In2AgF3 (P-3m1)

This crystal was derived from Li2AgF3 (P-3m1; itself made from LiF by substitution) by replacing Li by In.

The geometry is from PBEsol (Quantum ESPRESSO, 50 Ry cutoff) under symmetry constraints. Single-point runs followed with the hybrid PBE0@PBE (GPAW).

Computing times, on virtual CPUs of a shared server
Method | k-points | One run
PBEsol (Quantum ESPRESSO) | 15×15×5 | 3.2 min on 8 CPUs
PBE0@PBE (GPAW) | 8×8×3 | not given
One run is the wall time to compute the 6-atom cell from scratch, at fixed geometry with those k-points, plus any analysis of its bands, orbitals and charges, which differs between methods.

The cell's proportions changed by 47% as it relaxed. A machine-learned potential finds that this structure, once disturbed, distorts and gains at least 249 meV per atom. The PBE0@PBE k-mesh misses a band edge, which was reached by a step of 0.08 eV along the PBEsol bands.

data_In2AgF3
_symmetry_space_group_name_H-M 'P-3m1'
_symmetry_Int_Tables_number 164
_cell_length_a 3.961
_cell_length_b 3.961
_cell_length_c 7.562
_cell_angle_alpha 90
_cell_angle_beta 90
_cell_angle_gamma 120
loop_
_atom_site_label
_atom_site_fract_x
_atom_site_fract_y
_atom_site_fract_z
In1 0.6667 0.3333 0.3059
F1 0.3333 0.6667 0.1315
F2 0 0 0.5
Ag1 0 0 0

In has 6 F at 2.64 to 2.72 Å; Ag has 6 F at 2.49 Å.

Property | PBEsol | PBE0@PBE
Band gap (eV) | 0.34 | 1.71
Formation energy (eV/atom) | −1.288 | n/a
Volume per atom (Å³) | 17.13 | n/a

In PBEsol the gap is indirect; the valence edge is mainly In s and F p. The machine-learned potential SevenNet-0 has no result, as it relaxes the crystal to another structure.